Relaxed structures: Cu2InAlO4

In Cu2InAlO4, one Al atom in 4 was replaced by Hg or Pb. All runs used one cell of 32 atoms, in which the atoms and the lattice relaxed.

Hg substituting for Al in Cu2InAlO4 (P-1), 1 in 4, relaxed in PBE (VASP):
{"group": "P-1", "cell": {"a": 7.579, "b": 7.597, "c": 8.49, "alpha": 76.23, "beta": 66.02, "gamma": 67.98}, "sites": [["Al", "1d", 0.5, 0, 0], ["Al", "2i", 0.2581, 0.241, 0.7586], ["Cu", "2i", 0.0612, 0.942, 0.2772], ["Cu", "2i", 0.1721, 0.8353, 0.9534], ["Cu", "2i", 0.3436, 0.6569, 0.5663], ["Cu", "2i", 0.4391, 0.5738, 0.1857], ["Hg", "1g", 0, 0.5, 0.5], ["In", "2i", 0.1237, 0.3763, 0.1206], ["In", "2i", 0.3753, 0.1181, 0.3775], ["O", "2i", 0.0029, 0.3121, 0.9548], ["O", "2i", 0.1352, 0.1756, 0.6303], ["O", "2i", 0.1757, 0.5105, 0.6854], ["O", "2i", 0.2514, 0.0697, 0.2024], ["O", "2i", 0.2887, 0.4082, 0.2615], ["O", "2i", 0.3563, 0.9733, 0.8611], ["O", "2i", 0.4041, 0.2644, 0.8983], ["O", "2i", 0.498, 0.1835, 0.5493]]}

Pb substituting for Al in Cu2InAlO4 (P-1), 1 in 4, spin-polarized, relaxed in PBE (VASP):
{"group": "P-1", "cell": {"a": 7.597, "b": 7.618, "c": 8.539, "alpha": 75.97, "beta": 66.3, "gamma": 68.27}, "sites": [["Al", "1d", 0.5, 0, 0], ["Al", "2i", 0.2588, 0.2401, 0.7594], ["Cu", "2i", 0.0602, 0.943, 0.2786], ["Cu", "2i", 0.1717, 0.835, 0.9541], ["Cu", "2i", 0.3434, 0.658, 0.5686], ["Cu", "2i", 0.4475, 0.5676, 0.1775], ["In", "2i", 0.1255, 0.3733, 0.1171], ["In", "2i", 0.38, 0.1143, 0.3744], ["O", "2i", 0.0034, 0.3133, 0.9521], ["O", "2i", 0.1364, 0.1754, 0.6275], ["O", "2i", 0.1733, 0.5125, 0.6851], ["O", "2i", 0.2529, 0.0684, 0.2013], ["O", "2i", 0.2962, 0.4037, 0.2541], ["O", "2i", 0.3549, 0.975, 0.8614], ["O", "2i", 0.4036, 0.2642, 0.8974], ["O", "2i", 0.4952, 0.1849, 0.5492], ["Pb", "1g", 0, 0.5, 0.5]]}
